Orthorhombic Sc2Zn3In3 from first principles

The starting structure is a calculated one from the Alexandria database (agm005574243).

Method
We optimised the atoms and lattice with plane-wave r2SCAN in our DFT code, keeping the symmetry. For comparison we relaxed it with PBEsol (our DFT code), the machine-learned potential MACE-MPA-0 and the hybrid HSE06 (our DFT code).

Computing times, on virtual CPUs of a shared AMD EPYC server
Method | k-points | One run
r2SCAN (our DFT code) | 9×9×5 | 61 s on 1 CPU
r2SCAN (VASP) | 9×9×5 | not given
PBEsol (our DFT code) | 9×9×5 | 49 s on 1 CPU
MS-PBEl (VASP) | 9×9×5 | not given
r2SCAN+SOC (our DFT code) | 9×9×5 | 68 s on 2 CPUs
HSE06 (our DFT code) | 9×9×5 | 48 s on 8 CPUs
HSEsol (our DFT code) | 9×9×5 | 41 s on 8 CPUs
MACE-MPA-0 | n/a | under 1 s on 1 CPU
One run is the wall time to compute the 8-atom cell from scratch, at fixed geometry with those k-points, plus any analysis of its bands, orbitals and charges, which differs between methods.

HSE06 tends to make a metal's bands too wide and its moments too large, so a GGA is often nearer to measurement. The density of states is a broadened average over interpolated bands, and can be 20% or more from the value at the Fermi level itself.

Structure
The crystal is orthorhombic (Pmmm). Its primitive cell in extended XYZ format, in Å:
8
Lattice="4.2584 0 0 0 4.2773 0 0 0 8.4772" pbc="T T T"
Sc 0 0 2.067
Sc 0 0 6.41
Zn 2.129 0 0
Zn 2.129 2.139 2
Zn 2.129 2.139 6.477
In 2.129 0 4.239
In 0 2.139 0
In 0 2.139 4.239

Properties
Property | Method and value
Formation energy (eV/atom) | r2SCAN gives −0.367, PBEsol gives −0.341, MACE-MPA-0 gives −0.301, HSE06 gives −0.354
Bulk modulus (GPa) | PBEsol gives 79, MACE-MPA-0 gives 65, HSE06 gives 73
Density of states within 0.4 eV of E_F (states/eV per atom) | r2SCAN gives 0.44, PBEsol gives 0.47, HSE06 gives 0.38
Shear modulus (GPa) | PBEsol gives 47, MACE-MPA-0 gives 37, HSE06 gives 46

Stability
At 0 K, PBEsol finds no imaginary vibration at the zone centre.